Crystal record: Sr5Hg4Al (P4/mmm)

This crystal was derived from Sr5Cd4Al (P4/mmm; itself made from Sr5Cd4Zn by substitution) by replacing Cd by Hg.

The geometry is from PBEsol (GPAW, 550 eV cutoff) under symmetry constraints. Values from the machine-learned potential SevenNet-l3i5 and PBE+rVV10L (VASP) follow a separate relaxation.

Computing times, on virtual CPUs of a shared server
Method | k-points | One run
PBEsol (GPAW) | 9×9×2 | 2.3 min on 6 CPUs
PBE+rVV10L (VASP) | 9×9×2 | not given
r2SCAN (VASP) | 9×9×2 | not given
SevenNet-l3i5 | n/a | under 1 s on 1 CPU
One run is the wall time to compute the 10-atom cell from scratch, at fixed geometry with those k-points, plus any analysis of its bands, orbitals and charges, which differs between methods.

The density of states is a broadened average over interpolated bands, and can be 20% or more from the value at the Fermi level itself.

Property | PBEsol | SevenNet-l3i5 | PBE+rVV10L
Formation energy (eV/atom) | −0.478 | −0.446 | −0.467
Volume per atom (Å³) | 30.24 | 32.14 | 31.22
Bulk modulus (GPa) | n/a | 29 | n/a
Density of states at E_F (states/eV per atom) | 0.62 | n/a | 0.64

It has no band gap in PBEsol, and the states at the Fermi level are mainly Hg p and Sr d. Local-orbital PBEsol in the program SIESTA disagrees on the volume per atom, giving 27.25 Å³.

At 0 K, SevenNet-l3i5 finds it unstable, with imaginary vibration in a supercell of 40 atoms (down to 50i cm⁻¹).

{"space_group": "P4/mmm (No. 123)", "abc_angstrom": [3.933, 3.933, 19.553], "angles": [90, 90, 90], "sites": [["Al", "1a", 0, 0, 0], ["Sr", "2h", 0.5, 0.5, 0.0981], ["Sr", "2h", 0.5, 0.5, 0.2979], ["Sr", "1d", 0.5, 0.5, 0.5], ["Hg", "2g", 0, 0, 0.1962], ["Hg", "2g", 0, 0, 0.3998]]}